Crystal record: RbPtFeF5 (Imma)

The starting structure is that of CsPdNiF5 (Imma), with Ni replaced by Fe, Cs replaced by Rb, and Pd replaced by Pt.

Method
VASP relaxed the atoms and the lattice in PBE+U, with PBE PAW potentials (F, Fe_pv, Rb_sv, Pt), a 520 eV cutoff, Gaussian smearing of 0.05 eV, U = 5.3 eV on Fe d and 5×5×5 k-points along the computed cell's own vectors. r2SCAN was run once at that geometry, with no U, from the same starting spins. The spins are collinear and spin–orbit coupling is left out, so no moment has an orbital part. An atom's moment is the part within a sphere round it, so the atoms' moments needn't add up to the cell's. In a test, such moments on V to Ni lay typically 0.2 to 0.4 μB from measured ordered moments. In a test, a search of spin orders like the one below ended with antiparallel spins for three in four known antiferromagnets, and with parallel ones for seven in eight ferromagnets.

Computing times, on virtual CPUs of a shared server
Method | k-points | Work | Runs | Total CPU time
PBE+U (VASP) | 5×5×5 | 1 cell of 16 atoms, relaxed | 6 | 6.2 h
r2SCAN (VASP) | 5×5×5 | 1 cell of 16 atoms, fixed geometry | 1 | 2.9 h
A total includes any relaxation, mostly from another method's geometry, and further runs for band edges, spin states, other properties or references, whose cells and meshes can differ.

The PBE+U formation energy is against the pure elements, each relaxed by the same method but with no U on Fe. It includes the fitted corrections of Wang et al. (2021) that the Materials Project uses: −0.462 eV for each F and −2.256 eV for each Fe. In a test on known compounds, such values lay typically 0.05 eV per atom from measured enthalpies, and over 0.18 in one case of ten. It doesn't show whether the crystal is stable against other compounds.

Structure
The crystal is orthorhombic (Imma). Its 16-atom cell in extended XYZ format, in Å:
16
Lattice="-3.298 3.7692 5.4331 3.298 -3.7692 5.4331 3.298 3.7692 -5.4331" pbc="T T T"
F 1.658 4.238 4.148
F 4.956 -0.469 1.285
F 1.64 4.238 1.285
F 1.64 3.301 -1.285
F 1.64 -0.469 1.285
F -1.658 4.238 4.148
F 0 1.885 0.77
F 3.298 1.885 4.663
F 1.658 0.469 6.718
F 1.658 -0.469 4.148
Fe 0 3.769 0
Fe 0 0 0
Rb 3.298 1.885 1.026
Rb 0 1.885 4.407
Pt 1.649 1.885 -2.717
Pt 1.649 -1.885 2.717

Spin moments in μB, in the same order of atoms:
PBE+U: −0.02 −0.02 0.02 0.02 −0.02 −0.02 0.00 0.00 0.02 0.02 3.78 −3.78 0.00 0.00 0.00 0.00
r2SCAN: −0.03 −0.03 0.03 0.03 −0.03 −0.03 0.00 0.00 0.03 0.03 3.72 −3.72 0.00 0.00 0.00 0.00

Results
Property | Method and value
Net spin moment of the 16-atom cell | PBE+U gives 0.00 μB, r2SCAN gives 0.00 μB
Formation energy | PBE+U gives −2.272 eV/atom
Volume | PBE+U gives 16.88 Å³ per atom

In PBE+U the state given has antiparallel spins that cancel, and a gap at the computed k-points. Its spins started with sizes of 5 μB on Fe. The crystal was first relaxed from a start with parallel spins, and one other pattern of signs was then tried at that geometry. That lay 6 meV per atom of Fe below the first state, so it was relaxed in its turn and is the one given. The first had parallel spins, with a net moment of 8.00 μB for this cell. So small a difference leaves the true order open. The relaxation kept the symmetry of the atoms and their starting spins. Any distortions of under 0.02 Å were then averaged out.